Relaxed structures: Al6AsSb5

One point defect at a time was put into Al6AsSb5: As-on-Al antisite (site 4 of 4); Sb vacancy (site 2 of 3). The perfect cell has 48 atoms. Its lattice was held, and the atoms relaxed.

A neutral As-on-Al antisite (site 4 of 4) in Al6AsSb5 (Pmm2), 48-atom cell, relaxed in r2SCAN:
{"group": "Amm2", "cell": {"a": 12.949, "b": 17.246, "c": 12.159}, "sites": [["Al", "2b", 0.5, 0, 0.5114], ["Al", "4c", 0.1703, 0, 0.9993], ["Al", "4c", 0.1715, 0, 0.4957], ["Al", "4d", 0, 0.1244, 0.2479], ["Al", "4d", 0, 0.1247, 0.7471], ["Al", "4e", 0.5, 0.2434, 0.514], ["Al", "8f", 0.1686, 0.2498, 0.9981], ["Al", "8f", 0.3459, 0.1275, 0.2454], ["Al", "8f", 0.3466, 0.1266, 0.7461], ["As", "2b", 0.5, 0, 0.0195], ["As", "4e", 0.5, 0.1216, 0.6246], ["As", "4e", 0.5, 0.1392, 0.1276], ["Sb", "2a", 0, 0, 0.3757], ["Sb", "2a", 0, 0, 0.875], ["Sb", "4c", 0.3402, 0, 0.8725], ["Sb", "4c", 0.3414, 0, 0.3711], ["Sb", "4d", 0, 0.2499, 0.3737], ["Sb", "8f", 0.1718, 0.1251, 0.1259], ["Sb", "8f", 0.1725, 0.1245, 0.6253], ["Sb", "8f", 0.3393, 0.2499, 0.3773]]}

A neutral As-on-Al antisite (site 4 of 4) in Al6AsSb5 (Pmm2), 48-atom cell, relaxed in PBEsol:
{"group": "Amm2", "cell": {"a": 12.915, "b": 17.203, "c": 12.114}, "sites": [["Al", "2b", 0.5, 0, 0.5114], ["Al", "4c", 0.1704, 0, 0.9991], ["Al", "4c", 0.1717, 0, 0.4958], ["Al", "4d", 0, 0.1242, 0.2478], ["Al", "4d", 0, 0.1246, 0.7469], ["Al", "4e", 0.5, 0.2434, 0.5141], ["Al", "8f", 0.1685, 0.2499, 0.9981], ["Al", "8f", 0.346, 0.1273, 0.2453], ["Al", "8f", 0.3467, 0.1266, 0.7464], ["As", "2b", 0.5, 0, 0.02], ["As", "4e", 0.5, 0.1216, 0.6245], ["As", "4e", 0.5, 0.1378, 0.1261], ["Sb", "2a", 0, 0, 0.376], ["Sb", "2a", 0, 0, 0.875], ["Sb", "4c", 0.3403, 0, 0.8726], ["Sb", "4c", 0.3414, 0, 0.371], ["Sb", "4d", 0, 0.2499, 0.3736], ["Sb", "8f", 0.1719, 0.1251, 0.126], ["Sb", "8f", 0.1728, 0.1244, 0.6256], ["Sb", "8f", 0.3394, 0.2497, 0.3773]]}

A neutral Sb vacancy (site 2 of 3) in Al6AsSb5 (Pmm2), 48-atom cell, relaxed in r2SCAN:
{"group": "Amm2", "cell": {"a": 12.949, "b": 17.246, "c": 12.159}, "sites": [["Al", "2b", 0.5, 0, 0.0169], ["Al", "2b", 0.5, 0, 0.5146], ["Al", "4c", 0.1555, 0, 0.9701], ["Al", "4c", 0.1688, 0, 0.4988], ["Al", "4d", 0, 0.1053, 0.7712], ["Al", "4d", 0, 0.1268, 0.2439], ["Al", "4e", 0.5, 0.249, 0.5107], ["Al", "8f", 0.1658, 0.2482, 0.5031], ["Al", "8f", 0.3429, 0.1236, 0.2433], ["Al", "8f", 0.3451, 0.1257, 0.7473], ["As", "4e", 0.5, 0.1258, 0.1243], ["As", "4e", 0.5, 0.1261, 0.6252], ["Sb", "2a", 0, 0, 0.3736], ["Sb", "4c", 0.3395, 0, 0.3756], ["Sb", "4c", 0.3424, 0, 0.8745], ["Sb", "4d", 0, 0.2452, 0.8746], ["Sb", "8f", 0.1666, 0.1215, 0.6338], ["Sb", "8f", 0.169, 0.1203, 0.117], ["Sb", "8f", 0.3361, 0.2478, 0.3762]]}

A neutral Sb vacancy (site 2 of 3) in Al6AsSb5 (Pmm2), 48-atom cell, relaxed in PBEsol:
{"group": "Amm2", "cell": {"a": 12.915, "b": 17.203, "c": 12.114}, "sites": [["Al", "2b", 0.5, 0, 0.0178], ["Al", "2b", 0.5, 0, 0.5153], ["Al", "4c", 0.1511, 0, 0.9641], ["Al", "4c", 0.1687, 0, 0.4994], ["Al", "4d", 0, 0.1006, 0.7777], ["Al", "4d", 0, 0.127, 0.2428], ["Al", "4e", 0.5, 0.2486, 0.5094], ["Al", "8f", 0.1646, 0.2476, 0.5044], ["Al", "8f", 0.3423, 0.1233, 0.2424], ["Al", "8f", 0.3445, 0.1259, 0.7475], ["As", "4e", 0.5, 0.1263, 0.1235], ["As", "4e", 0.5, 0.1264, 0.6253], ["Sb", "2a", 0, 0, 0.3734], ["Sb", "4c", 0.3396, 0, 0.3756], ["Sb", "4c", 0.342, 0, 0.8748], ["Sb", "4d", 0, 0.2444, 0.8738], ["Sb", "8f", 0.1648, 0.1209, 0.6362], ["Sb", "8f", 0.1685, 0.119, 0.1148], ["Sb", "8f", 0.3347, 0.2472, 0.3763]]}
